Relaxed structures from a DFT study of interstitial Cr in GeTe (R3m)

They can include metastable forms and reference structures, such as a clean host or a free molecule. Learned potentials proposed many of the starting structures, and made any amorphous part.

A periodic cell (CrGe50Te50, charge +2, atomic moments summing to 3.3 μB), relaxed in r2SCAN+rVV10:
101
Lattice="10.4285 -6.0209 -7.205 0 12.0418 -7.205 10.4285 6.0209 7.205" pbc="T T T"
Ge 12.528 7.238 -10.86
Ge 10.455 3.617 -10.833
Ge 8.358 7.259 -10.831
Te 16.608 9.598 -9.546
Te 10.442 -1.199 -9.389
Te 8.356 2.422 -9.376
Te 12.551 2.412 -9.368
Te 6.269 6.039 -9.379
Te 10.451 6.04 -9.385
Te 14.611 6.022 -9.402
Te 4.202 9.66 -9.398
Te 12.517 9.665 -9.4
Te 8.358 9.693 -9.35
Cr 18.779 10.642 -8.252
Ge 6.3 1.221 -7.255
Ge 10.422 1.226 -7.257
Ge 12.532 4.831 -7.25
Ge 6.261 8.422 -7.253
Ge 10.455 8.422 -7.252
Ge 14.606 8.45 -7.302
Ge 8.359 4.822 -7.23
Ge 10.504 -5.965 -7.148
Te 10.446 -3.559 -5.762
Te 8.362 0.013 -5.798
Te 12.519 0.031 -5.788
Te 6.27 3.632 -5.784
Te 10.45 3.635 -5.783
Te 14.628 3.63 -5.78
Te 4.176 7.238 -5.799
Te 12.546 7.239 -5.798
Te 16.7 7.235 -5.823
Te 8.356 7.261 -5.762
Te 2.123 10.83 -5.774
Te 6.269 10.834 -5.8
Te 10.448 10.842 -5.805
Te 14.597 10.834 -5.773
Te 18.783 10.912 -5.56
Ge 14.533 -1.134 -3.718
Ge 16.659 2.399 -3.655
Ge 6.276 6.014 -3.65
Ge 6.262 13.175 -3.708
Ge 10.454 13.176 -3.706
Ge 6.292 -1.171 -3.628
Ge 10.425 -1.174 -3.627
Ge 4.194 2.424 -3.632
Ge 8.36 2.434 -3.647
Ge 12.524 2.424 -3.631
Ge 2.116 6.016 -3.62
Ge 10.442 6.011 -3.648
Ge 14.605 6.016 -3.621
Ge 18.786 6.022 -3.643
Ge 4.182 9.627 -3.642
Ge 8.356 9.577 -3.642
Ge 12.538 9.633 -3.641
Ge 16.688 9.639 -3.627
Ge 14.622 13.255 -3.649
Te 10.54 15.622 -2.338
Te 2.105 1.221 -2.165
Te 6.275 1.25 -2.172
Te 10.445 1.245 -2.172
Te 14.614 1.217 -2.166
Te 18.79 1.182 -2.227
Te 4.192 4.836 -2.174
Te 8.36 4.838 -2.187
Te 12.53 4.836 -2.174
Te 16.705 4.823 -2.185
Te 6.281 8.434 -2.186
Te 10.435 8.434 -2.188
Te 14.597 8.429 -2.158
Te 12.534 12.05 -2.195
Te 8.359 12.113 -2.157
Ge 8.354 -0.061 -0.073
Ge 18.784 3.614 -0.068
Ge 4.157 7.245 -0.05
Ge 8.356 7.238 -0.051
Ge 12.561 7.246 -0.053
Ge 6.273 10.8 -0.061
Ge 10.446 10.799 -0.06
Ge 8.359 14.217 -0.064
Ge 12.543 14.468 -0.096
Ge 4.197 0.011 -0.049
Ge 12.525 0.016 -0.048
Ge 2.104 3.639 -0.041
Ge 6.262 3.619 -0.045
Ge 10.454 3.617 -0.048
Ge 14.616 3.638 -0.042
Ge 14.615 10.854 -0.046
Ge 16.638 0.063 0.055
Te 4.183 2.429 1.411
Te 8.358 2.408 1.395
Te 12.537 2.431 1.416
Te 16.701 2.465 1.449
Te 6.264 6.045 1.412
Te 10.455 6.041 1.408
Te 14.63 6.052 1.413
Te 8.36 9.64 1.418
Te 12.518 9.65 1.427
Te 10.447 13.258 1.383
Ge 8.362 4.737 3.291
Ge 12.619 4.89 3.489
Ge 10.486 8.419 3.549

A periodic cell (CrGe50Te50, charge +1, atomic moments summing to 3.9 μB), relaxed in r2SCAN+rVV10:
101
Lattice="10.4285 -6.0209 -7.205 0 12.0418 -7.205 10.4285 6.0209 7.205" pbc="T T T"
Ge 12.515 7.225 -10.853
Ge 10.457 3.606 -10.832
Ge 8.351 7.238 -10.837
Te 16.602 9.59 -9.497
Te 10.442 -1.19 -9.39
Te 8.353 2.412 -9.377
Te 12.541 2.399 -9.36
Te 6.263 6.025 -9.383
Te 10.437 6.024 -9.384
Te 14.6 6.013 -9.391
Te 4.191 9.639 -9.394
Te 12.507 9.637 -9.392
Te 8.351 9.657 -9.363
Cr 18.776 10.843 -8.295
Ge 14.599 8.428 -7.27
Ge 10.416 1.222 -7.242
Ge 8.352 4.82 -7.236
Ge 12.509 4.822 -7.246
Ge 6.269 8.409 -7.24
Ge 10.434 8.411 -7.243
Te 10.432 -3.581 -5.773
Te 8.351 0.007 -5.789
Te 12.51 0.014 -5.787
Te 6.273 3.621 -5.775
Te 10.43 3.622 -5.769
Te 14.597 3.623 -5.789
Te 4.183 7.226 -5.787
Te 8.353 7.224 -5.768
Te 12.523 7.226 -5.786
Te 16.671 7.218 -5.778
Te 2.119 10.821 -5.769
Te 6.269 10.825 -5.787
Te 10.433 10.83 -5.792
Te 14.583 10.823 -5.77
Te 18.782 10.843 -5.576
Ge 14.538 -1.158 -3.689
Ge 16.636 2.444 -3.685
Ge 6.265 13.174 -3.684
Ge 10.435 13.174 -3.683
Ge 6.279 -1.195 -3.633
Ge 10.422 -1.195 -3.633
Ge 4.187 2.416 -3.63
Ge 8.353 2.419 -3.636
Ge 12.515 2.415 -3.628
Ge 2.107 6.024 -3.631
Ge 6.274 6.02 -3.636
Ge 10.433 6.021 -3.629
Ge 14.597 6.027 -3.628
Ge 18.78 6.029 -3.643
Ge 4.177 9.618 -3.633
Ge 8.352 9.618 -3.627
Ge 12.526 9.623 -3.633
Ge 16.677 9.625 -3.627
Ge 14.611 13.246 -3.645
Te 18.78 1.309 -2.286
Te 10.521 15.612 -2.29
Te 2.09 1.208 -2.158
Te 6.267 1.216 -2.173
Te 10.437 1.218 -2.171
Te 14.616 1.208 -2.162
Te 4.187 4.821 -2.171
Te 8.353 4.818 -2.17
Te 12.519 4.818 -2.162
Te 16.691 4.831 -2.183
Te 6.272 8.427 -2.169
Te 10.433 8.433 -2.167
Te 14.591 8.425 -2.157
Te 12.528 12.034 -2.184
Te 8.351 12.053 -2.159
Ge 8.346 -0.037 -0.052
Ge 18.779 3.621 -0.067
Ge 12.551 7.244 -0.053
Ge 12.531 14.445 -0.067
Ge 0.093 0.045 0.031
Ge 4.196 0.004 -0.042
Ge 12.509 0.01 -0.044
Ge 16.61 0.043 0.028
Ge 2.1 3.629 -0.043
Ge 6.257 3.612 -0.037
Ge 10.438 3.611 -0.04
Ge 14.602 3.63 -0.04
Ge 4.147 7.242 -0.05
Ge 8.35 7.236 -0.045
Ge 16.713 7.24 -0.042
Ge 6.261 10.829 -0.04
Ge 10.445 10.828 -0.041
Ge 14.624 10.846 -0.04
Ge 8.35 14.342 0.005
Te 4.175 2.414 1.422
Te 8.349 2.402 1.413
Te 12.525 2.415 1.42
Te 16.698 2.436 1.433
Te 6.254 6.035 1.417
Te 10.447 6.035 1.413
Te 14.617 6.039 1.42
Te 8.355 9.64 1.42
Te 12.536 9.642 1.416
Te 10.459 13.237 1.428
Ge 8.345 4.812 3.342
Ge 12.586 4.862 3.514
Ge 10.499 8.466 3.521

A periodic cell (CrGe50Te50, charge +3, atomic moments summing to 2.7 μB), relaxed in r2SCAN+rVV10:
101
Lattice="10.4285 -6.0209 -7.205 0 12.0418 -7.205 10.4285 6.0209 7.205" pbc="T T T"
Ge 10.51 6.063 -14.335
Ge 10.45 3.609 -10.805
Ge 8.349 7.246 -10.809
Ge 12.515 7.232 -10.848
Te 16.626 9.611 -9.528
Te 10.438 -1.202 -9.385
Te 8.349 2.412 -9.36
Te 6.256 6.033 -9.365
Te 10.443 6.033 -9.366
Te 14.6 6.018 -9.392
Te 4.183 9.649 -9.391
Te 12.514 9.648 -9.389
Te 12.546 2.403 -9.349
Te 8.352 9.675 -9.343
Cr 18.76 10.735 -8.232
Ge 14.595 8.434 -7.288
Ge 8.347 11.984 -7.26
Ge 6.289 1.213 -7.243
Ge 10.408 1.218 -7.239
Ge 14.567 1.225 -7.248
Ge 8.351 4.818 -7.213
Ge 12.517 4.83 -7.236
Ge 6.254 8.413 -7.237
Ge 10.447 8.417 -7.237
Ge 16.616 12.084 -7.126
Te 10.431 -3.581 -5.763
Te 8.348 -0.003 -5.789
Te 12.511 0.016 -5.781
Te 6.261 3.621 -5.771
Te 10.438 3.623 -5.762
Te 14.613 3.625 -5.772
Te 4.164 7.233 -5.787
Te 12.54 7.237 -5.787
Te 16.686 7.235 -5.8
Te 8.352 7.251 -5.758
Te 2.114 10.824 -5.761
Te 6.261 10.834 -5.784
Te 10.443 10.837 -5.788
Te 14.59 10.819 -5.764
Te 18.78 10.874 -5.532
Ge 14.523 -1.134 -3.702
Ge 16.639 2.409 -3.663
Ge 6.263 13.166 -3.692
Ge 10.428 13.171 -3.687
Ge 6.28 -1.185 -3.615
Ge 10.42 -1.185 -3.614
Ge 4.19 2.418 -3.623
Ge 8.351 2.426 -3.637
Ge 12.515 2.413 -3.61
Ge 2.111 6.02 -3.61
Ge 6.273 6.015 -3.643
Ge 10.426 6.013 -3.634
Ge 14.591 6.018 -3.606
Ge 18.777 6.021 -3.635
Ge 4.175 9.62 -3.623
Ge 8.35 9.592 -3.618
Ge 12.521 9.619 -3.622
Ge 16.675 9.633 -3.602
Ge 14.604 13.251 -3.639
Te 18.782 1.206 -2.256
Te 10.492 15.636 -2.31
Te 2.091 1.207 -2.153
Te 6.266 1.227 -2.171
Te 10.436 1.23 -2.163
Te 4.187 4.825 -2.17
Te 8.35 4.824 -2.175
Te 12.518 4.824 -2.159
Te 16.694 4.815 -2.178
Te 6.275 8.428 -2.17
Te 10.427 8.429 -2.168
Te 12.522 12.038 -2.185
Te 14.622 1.199 -2.149
Te 14.585 8.427 -2.143
Te 8.346 12.1 -2.141
Ge 18.779 3.614 -0.072
Ge 12.534 14.456 -0.084
Ge 4.193 0.01 -0.038
Ge 12.51 0.012 -0.04
Ge 2.098 3.631 -0.034
Ge 6.252 3.611 -0.033
Ge 10.439 3.61 -0.033
Ge 14.601 3.62 -0.034
Ge 8.346 7.241 -0.043
Ge 12.557 7.244 -0.047
Ge 6.26 10.807 -0.039
Ge 10.437 10.806 -0.043
Ge 14.61 10.851 -0.033
Ge 8.345 14.275 -0.011
Te 4.174 2.419 1.424
Te 8.346 2.396 1.408
Te 12.524 2.417 1.424
Te 16.705 2.434 1.442
Te 6.25 6.039 1.412
Te 10.447 6.042 1.409
Te 14.616 6.03 1.424
Te 8.35 9.639 1.426
Te 12.513 9.646 1.43
Te 10.439 13.255 1.4
Ge 8.343 4.779 3.286
Ge 12.601 4.887 3.503
Ge 10.498 8.436 3.541

A periodic cell (CrGe25Te25, atomic moments summing to 3.4 μB), relaxed in r2SCAN+rVV10:
51
Lattice="0 0 -10.8076 10.4285 6.0209 -3.6025 0 -12.0418 -3.6025" pbc="T T T"
Te 10.424 -3.596 -16.52
Ge 6.163 -8.445 -14.525
Ge 8.312 -4.852 -14.503
Ge 10.382 -1.225 -14.455
Te 2.103 -6.01 -12.95
Te 6.266 -6.03 -12.944
Te 4.167 -2.406 -12.917
Te 8.339 -2.418 -12.944
Te 6.208 1.176 -12.874
Te 10.412 1.197 -12.921
Te 8.333 4.807 -12.924
Ge 8.424 -7.044 -11.051
Ge 4.163 -0.017 -10.964
Ge 4.133 -7.263 -10.878
Ge 6.196 -3.642 -10.869
Ge 10.412 -3.636 -10.878
Ge 8.29 -0.057 -10.94
Ge 2.066 -3.623 -10.848
Te 8.318 2.395 -9.501
Te 2.097 -8.437 -9.341
Te 6.178 -8.427 -9.257
Te 4.185 -4.829 -9.314
Te 8.359 -4.801 -9.344
Te 2.081 -1.207 -9.281
Te 6.225 -1.219 -9.308
Te 10.423 -1.181 -9.345
Te 4.142 2.387 -9.312
Te 10.423 6.016 -9.313
Ge 0.054 -2.381 -7.364
Ge 2.043 -6.03 -7.298
Ge 6.223 -6.044 -7.255
Ge 4.18 -2.39 -7.345
Ge 8.298 -2.424 -7.263
Ge 6.13 1.133 -7.33
Ge 2.094 1.193 -7.317
Cr 8.469 2.444 -6.773
Te 2.09 -10.834 -5.722
Te 4.163 -7.217 -5.74
Te 2.083 -3.612 -5.716
Te 6.254 -3.6 -5.743
Te 4.139 -0.021 -5.707
Te 8.299 -0.083 -5.63
Ge 0.223 -4.833 -3.872
Ge 2.025 -8.465 -3.67
Ge 4.141 -4.82 -3.671
Ge 2.124 -1.185 -3.707
Ge 6.239 -1.198 -3.687
Ge 4.161 2.393 -3.688
Ge 8.271 2.36 -3.716
Ge 10.4 6.003 -3.635
Te 0.15 -2.32 -2.03

A periodic cell (CrGe25Te25, charge +3, net moment 3 μB), relaxed in HSE06:
51
Lattice="0 0 -10.8076 10.4285 6.0209 -3.6025 0 -12.0418 -3.6025" pbc="T T T"
Ge 8.317 -4.811 -14.413
Ge 6.255 -1.223 -14.406
Ge 10.39 -1.219 -14.417
Ge 8.322 2.236 -14.42
Te 2.08 -5.999 -13
Te 6.248 -6.007 -12.968
Te 4.199 -2.397 -12.97
Te 6.279 1.22 -12.958
Te 0.005 -9.562 -12.895
Te 8.377 -2.38 -12.905
Te 8.433 4.865 -12.705
Ge 4.08 -7.169 -10.939
Ge 6.21 -3.665 -10.904
Ge 2.03 -3.59 -10.878
Ge 8.327 -0.086 -10.893
Ge 4.145 -0.04 -10.847
Ge 6.191 3.573 -10.817
Ge 0.053 0.021 -10.642
Te 2.104 -8.4 -9.35
Te 8.395 -4.783 -9.421
Te 6.274 -1.225 -9.402
Te 8.354 2.388 -9.369
Te 0.007 -4.758 -9.349
Te 4.221 -4.82 -9.347
Te 2.158 -1.242 -9.293
Te 4.153 2.389 -9.339
Ge 8.299 4.787 -7.595
Ge 0.089 -9.641 -7.315
Ge 8.337 -2.468 -7.276
Ge 6.264 1.087 -7.335
Ge 10.363 1.178 -7.299
Ge 2.074 -6.026 -7.204
Ge 6.1 -5.962 -7.218
Ge 0 -2.438 -7.209
Ge 4.143 -2.437 -7.213
Ge 2.115 1.213 -7.221
Te 6.2 3.571 -5.984
Te 0.031 -7.215 -5.764
Te 4.199 -7.219 -5.753
Te 2.134 -3.609 -5.699
Te 6.315 -3.644 -5.747
Te 0.034 0.017 -5.703
Te 4.212 -0.004 -5.742
Te 8.367 0.042 -5.743
Cr 8.249 4.757 -4.64
Ge 4.096 -4.799 -3.686
Ge 2.129 -1.132 -3.711
Ge 4.17 2.404 -3.71
Ge 2.046 -8.438 -3.637
Te 0.06 -2.389 -2.217
Te 2.144 1.234 -2.198

A periodic cell (CrGe25Te25, charge +2, net moment 4 μB), relaxed in HSE06:
51
Lattice="0 0 -10.8076 10.4285 6.0209 -3.6025 0 -12.0418 -3.6025" pbc="T T T"
Te 10.413 -3.589 -16.555
Ge 8.31 -4.818 -14.432
Ge 10.397 -1.223 -14.43
Ge 8.317 2.252 -14.377
Te 2.087 -6.041 -12.968
Te 6.239 -6.014 -12.958
Te 4.17 -2.395 -12.968
Te 8.351 -2.385 -12.929
Te 6.252 1.19 -12.931
Te 8.347 4.812 -12.709
Ge 4.13 -7.17 -10.89
Ge 2.052 -3.631 -10.887
Ge 6.182 -3.616 -10.912
Ge 8.32 -0.062 -10.859
Ge 6.233 3.592 -10.852
Ge 4.152 -0.011 -10.841
Ge 0.157 0.088 -10.809
Ge 10.412 3.575 -10.829
Te 8.352 -4.726 -9.479
Te 2.101 -8.414 -9.359
Te 6.248 -1.202 -9.365
Te 8.344 2.382 -9.355
Te 0.013 -4.811 -9.343
Te 4.192 -4.804 -9.346
Te 2.099 -1.238 -9.35
Te 4.15 2.394 -9.325
Ge 8.424 4.859 -7.537
Ge 0.055 -9.63 -7.325
Ge 8.319 -2.439 -7.285
Ge 6.29 1.135 -7.287
Ge 10.394 1.134 -7.31
Ge 2.154 1.241 -7.281
Ge 2.068 -6.038 -7.227
Ge 6.112 -5.971 -7.173
Ge 4.145 -2.437 -7.225
Te 0.015 -7.238 -5.765
Te 4.196 -0.002 -5.759
Te 6.229 3.593 -5.801
Te 4.16 -7.232 -5.728
Te 2.113 -3.622 -5.726
Te 6.275 -3.612 -5.741
Te 0.027 0.009 -5.746
Te 8.372 0.001 -5.744
Cr 8.378 4.834 -4.622
Ge 4.108 -4.812 -3.657
Ge 2.122 -1.167 -3.724
Ge 4.209 2.423 -3.669
Ge 2.068 -8.451 -3.639
Ge 6.235 -1.217 -3.627
Te 0.088 -2.451 -2.27
Te 2.06 1.181 -2.14

A periodic cell (CrGe25Te25, charge +1, net moment 5 μB), relaxed in HSE06:
51
Lattice="0 0 -10.8076 10.4285 6.0209 -3.6025 0 -12.0418 -3.6025" pbc="T T T"
Ge 8.317 -4.817 -14.437
Ge 10.404 -1.213 -14.44
Ge 8.323 2.274 -14.386
Te 2.085 -6.014 -12.965
Te 6.252 -6.008 -12.964
Te 4.18 -2.397 -12.967
Te 0.017 -9.6 -12.931
Te 8.358 -2.383 -12.933
Te 6.253 1.201 -12.93
Te 8.372 4.827 -12.745
Ge 4.109 -7.205 -10.902
Ge 2.064 -3.632 -10.874
Ge 6.19 -3.622 -10.91
Ge 8.319 -0.059 -10.865
Ge 6.232 3.591 -10.881
Ge 4.154 -0.01 -10.837
Ge 0.124 0.07 -10.802
Ge 10.418 3.58 -10.835
Te 2.096 -8.418 -9.36
Te 8.356 -4.706 -9.447
Te 6.271 -1.217 -9.362
Te 8.356 2.392 -9.36
Te 0.039 -4.812 -9.325
Te 4.198 -4.819 -9.346
Te 2.123 -1.213 -9.328
Te 4.17 2.406 -9.337
Ge 8.362 4.823 -7.493
Ge 0.04 -9.643 -7.301
Ge 8.323 -2.429 -7.27
Ge 6.249 1.132 -7.298
Ge 10.394 1.142 -7.307
Ge 2.113 1.217 -7.281
Ge 2.06 -6.031 -7.247
Ge 6.134 -5.978 -7.178
Ge 4.157 -2.436 -7.236
Te 6.173 3.56 -5.854
Te 0.019 -7.229 -5.764
Te 4.189 -0.003 -5.761
Te 4.169 -7.237 -5.726
Te 2.118 -3.615 -5.73
Te 6.287 -3.586 -5.721
Te 0.029 0.01 -5.737
Te 8.363 0.014 -5.745
Cr 8.334 4.809 -4.669
Ge 4.11 -4.816 -3.662
Ge 2.103 -1.173 -3.699
Ge 4.183 2.407 -3.669
Ge 2.07 -8.45 -3.634
Ge 6.238 -1.227 -3.646
Te 0.105 -2.458 -2.242
Te 2.101 1.207 -2.126

A periodic cell (CrGe25Te25, net moment 4 μB), relaxed in HSE06:
51
Lattice="0 0 -10.8076 10.4285 6.0209 -3.6025 0 -12.0418 -3.6025" pbc="T T T"
Ge 8.338 -4.837 -14.464
Ge 10.414 -1.228 -14.451
Ge 8.305 2.261 -14.385
Te 2.096 -6.016 -12.963
Te 4.184 -2.398 -12.967
Te 0.012 -9.634 -12.928
Te 6.268 -6.024 -12.947
Te 8.366 -2.399 -12.942
Te 6.236 1.196 -12.915
Te 8.328 4.806 -12.759
Ge 4.137 -7.224 -10.896
Ge 2.071 -3.617 -10.865
Ge 6.204 -3.617 -10.902
Ge 8.32 -0.023 -10.853
Ge 6.247 3.601 -10.923
Ge 10.414 3.61 -10.862
Ge 4.143 -0.004 -10.841
Te 2.096 -8.429 -9.366
Te 8.367 -4.688 -9.417
Te 6.268 -1.201 -9.36
Te 0.041 -4.817 -9.33
Te 4.204 -4.823 -9.345
Te 2.096 -1.198 -9.325
Te 4.152 2.391 -9.312
Te 8.348 2.412 -9.346
Ge 8.436 4.862 -7.478
Ge 0.06 -9.644 -7.294
Ge 8.334 -2.427 -7.263
Ge 2.119 1.217 -7.324
Ge 6.247 1.165 -7.295
Ge 10.403 1.151 -7.302
Ge 2.059 -6.03 -7.242
Ge 6.116 -5.99 -7.177
Ge 4.149 -2.416 -7.246
Te 0.02 -7.225 -5.761
Te 4.183 0.005 -5.764
Te 4.156 -7.244 -5.709
Te 2.111 -3.605 -5.737
Te 6.28 -3.585 -5.726
Te 0.009 0.003 -5.718
Te 8.358 0.028 -5.744
Te 6.089 3.508 -5.735
Cr 8.286 4.777 -4.724
Ge 2.112 -1.153 -3.693
Ge 4.2 2.421 -3.732
Ge 2.074 -8.461 -3.635
Ge 4.148 -4.837 -3.647
Ge 6.243 -1.234 -3.639
Te 0.126 -2.459 -2.217
Te 2.078 1.198 -2.076
Ge 0.154 0.082 -0.113

A periodic cell (CrGe25Te25, charge +4, net moment 2 μB), relaxed in HSE06:
51
Lattice="0 0 -10.8076 10.4285 6.0209 -3.6025 0 -12.0418 -3.6025" pbc="T T T"
Te 10.421 -3.598 -16.583
Ge 8.303 -4.822 -14.423
Ge 10.402 -1.218 -14.418
Ge 8.358 2.235 -14.355
Te 2.088 -6.036 -12.979
Te 4.188 -2.402 -12.979
Te 6.273 1.22 -12.977
Te 6.219 -6.033 -12.95
Te 8.356 -2.398 -12.923
Te 8.235 4.748 -12.654
Ge 4.129 -7.16 -10.889
Ge 2.038 -3.621 -10.902
Ge 6.163 -3.612 -10.912
Ge 8.332 -0.065 -10.868
Ge 4.166 -0.011 -10.828
Ge 6.207 3.58 -10.811
Ge 10.41 3.572 -10.82
Te 8.329 -4.798 -9.491
Te 4.191 -4.8 -9.353
Te 2.099 -1.225 -9.379
Te 6.249 -1.2 -9.375
Te 2.076 -8.428 -9.339
Te 0.033 -4.815 -9.334
Te 4.103 2.362 -9.282
Te 8.316 2.373 -9.348
Ge 8.498 4.902 -7.638
Ge 0.056 -9.612 -7.317
Ge 8.315 -2.451 -7.298
Ge 6.297 1.125 -7.287
Ge 10.385 1.114 -7.31
Ge 2.185 1.255 -7.268
Ge 2.08 -6.016 -7.216
Ge 6.118 -5.929 -7.152
Ge 4.151 -2.43 -7.213
Te 0.02 -7.221 -5.773
Te 4.197 -7.224 -5.773
Te 8.37 0.002 -5.752
Te 6.186 3.564 -5.767
Te 2.107 -3.616 -5.716
Te 6.278 -3.594 -5.732
Te 0.01 0.001 -5.734
Te 4.174 -0.015 -5.736
Cr 8.373 4.83 -4.537
Ge 4.376 2.523 -3.826
Ge 4.116 -4.804 -3.662
Ge 2.135 -1.173 -3.713
Ge 2.079 -8.436 -3.622
Ge 6.264 -1.22 -3.613
Te 0.012 -2.438 -2.286
Te 1.937 1.116 -2.061
Ge 0.232 0.128 -0.082

A periodic cell (CrGe25Te25, charge +3, net moment 3 μB), relaxed in DD-RSH-CAM:
51
Lattice="0 0 -10.8076 10.4285 6.0209 -3.6025 0 -12.0418 -3.6025" pbc="T T T"
Ge 8.325 -4.836 -14.451
Ge 10.379 -1.206 -14.417
Te 2.09 -5.976 -12.989
Te 6.267 -6.001 -12.968
Te 0.052 -9.542 -12.871
Te 4.22 -2.393 -12.937
Te 8.393 -2.367 -12.881
Te 6.293 1.219 -12.943
Te 8.459 4.878 -12.664
Ge 4.037 -7.208 -10.958
Ge 6.197 -3.678 -10.912
Ge 2.003 -3.59 -10.912
Ge 8.313 -0.116 -10.939
Ge 4.158 -0.039 -10.875
Ge 6.191 3.569 -10.885
Ge 10.408 3.6 -10.849
Ge 0.1 0.052 -10.629
Te 8.406 -4.717 -9.364
Te 6.303 -1.231 -9.388
Te 8.369 2.399 -9.366
Te 2.113 -8.39 -9.314
Te 4.237 -4.822 -9.311
Te 0.018 -4.742 -9.324
Te 2.195 -1.213 -9.268
Te 4.19 2.414 -9.335
Ge 8.181 4.719 -7.653
Ge 6.209 1.072 -7.354
Ge 0.052 -9.654 -7.309
Ge 6.059 -5.943 -7.278
Ge 8.326 -2.498 -7.31
Ge 10.346 1.177 -7.308
Ge 2.052 -6.03 -7.234
Ge 4.15 -2.457 -7.212
Ge 2.07 1.19 -7.218
Te 6.184 3.566 -5.99
Te 0.042 -7.198 -5.733
Te 4.208 -7.209 -5.738
Te 2.151 -3.598 -5.677
Te 6.336 -3.641 -5.721
Te 0.055 0.027 -5.666
Te 4.223 -0.003 -5.711
Te 8.375 0.053 -5.708
Cr 8.297 4.786 -4.657
Ge 2.05 -8.429 -3.67
Ge 4.059 -4.792 -3.734
Ge 2.1 -1.157 -3.706
Ge 8.315 2.191 -3.675
Ge 4.144 2.387 -3.705
Ge 6.237 -1.236 -3.631
Te 0.123 -2.411 -2.157
Te 2.145 1.233 -2.15

A periodic cell (CrGe25Te25, charge +2, net moment 4 μB), relaxed in DD-RSH-CAM:
51
Lattice="0 0 -10.8076 10.4285 6.0209 -3.6025 0 -12.0418 -3.6025" pbc="T T T"
Te 10.419 -3.595 -16.53
Ge 8.305 -4.825 -14.449
Ge 10.406 -1.218 -14.445
Ge 8.32 2.216 -14.372
Te 4.165 -2.394 -12.959
Te 2.087 -6.039 -12.949
Te 6.239 -6.013 -12.939
Te 8.354 -2.385 -12.919
Te 6.248 1.185 -12.907
Te 8.349 4.815 -12.685
Ge 4.139 -7.179 -10.904
Ge 2.049 -3.625 -10.906
Ge 6.17 -3.606 -10.933
Ge 8.322 -0.074 -10.875
Ge 4.143 -0.018 -10.85
Ge 6.238 3.597 -10.87
Ge 0.177 0.095 -10.803
Ge 10.408 3.577 -10.847
Te 8.342 -4.69 -9.488
Te 2.109 -8.412 -9.351
Te 0.022 -4.82 -9.314
Te 4.183 -4.804 -9.328
Te 2.101 -1.229 -9.326
Te 6.245 -1.2 -9.347
Te 4.153 2.391 -9.308
Te 8.344 2.381 -9.337
Ge 8.427 4.861 -7.598
Ge 0.053 -9.624 -7.345
Ge 8.317 -2.439 -7.303
Ge 6.285 1.143 -7.301
Ge 10.393 1.118 -7.33
Ge 2.169 1.246 -7.298
Ge 2.066 -6.042 -7.241
Ge 6.082 -5.952 -7.17
Ge 4.152 -2.428 -7.24
Te 0.015 -7.246 -5.752
Te 6.211 3.579 -5.783
Te 4.154 -7.229 -5.703
Te 2.117 -3.624 -5.711
Te 6.269 -3.6 -5.712
Te 0.03 0.013 -5.733
Te 4.203 0.004 -5.746
Te 8.363 -0.003 -5.725
Cr 8.394 4.842 -4.657
Ge 4.103 -4.808 -3.67
Ge 2.123 -1.17 -3.741
Ge 4.21 2.427 -3.687
Ge 2.063 -8.452 -3.644
Ge 6.234 -1.22 -3.638
Te 0.112 -2.481 -2.282
Te 2.057 1.183 -2.116

A periodic cell (CrGe25Te25, charge +1, net moment 5 μB), relaxed in DD-RSH-CAM:
51
Lattice="0 0 -10.8076 10.4285 6.0209 -3.6025 0 -12.0418 -3.6025" pbc="T T T"
Ge 10.404 -1.21 -14.455
Ge 8.316 -4.816 -14.448
Ge 8.319 2.26 -14.392
Te 2.083 -6.013 -12.953
Te 4.179 -2.395 -12.953
Te 0.015 -9.598 -12.912
Te 6.249 -6.008 -12.948
Te 8.359 -2.381 -12.92
Te 6.249 1.198 -12.912
Te 8.375 4.829 -12.724
Ge 4.106 -7.205 -10.919
Ge 2.065 -3.632 -10.887
Ge 6.188 -3.62 -10.928
Ge 8.319 -0.06 -10.879
Ge 6.232 3.592 -10.896
Ge 4.152 -0.013 -10.85
Ge 0.137 0.077 -10.815
Ge 10.418 3.579 -10.846
Te 8.355 -4.686 -9.441
Te 2.097 -8.418 -9.346
Te 0.041 -4.813 -9.308
Te 4.197 -4.818 -9.333
Te 2.125 -1.216 -9.31
Te 6.271 -1.219 -9.349
Te 4.172 2.407 -9.324
Te 8.354 2.39 -9.344
Ge 8.365 4.825 -7.504
Ge 0.043 -9.64 -7.32
Ge 2.061 -6.033 -7.261
Ge 4.159 -2.437 -7.251
Ge 8.323 -2.427 -7.284
Ge 6.248 1.129 -7.315
Ge 10.394 1.139 -7.325
Ge 2.116 1.218 -7.298
Ge 6.121 -5.975 -7.185
Te 0.02 -7.232 -5.75
Te 6.157 3.551 -5.846
Te 4.164 -7.239 -5.708
Te 2.119 -3.616 -5.717
Te 6.287 -3.584 -5.705
Te 0.032 0.012 -5.724
Te 4.19 -0.003 -5.747
Te 8.362 0.012 -5.731
Cr 8.336 4.809 -4.667
Ge 4.11 -4.816 -3.676
Ge 2.107 -1.173 -3.717
Ge 6.237 -1.226 -3.66
Ge 4.184 2.408 -3.685
Ge 2.067 -8.451 -3.645
Te 0.123 -2.469 -2.236
Te 2.105 1.21 -2.112
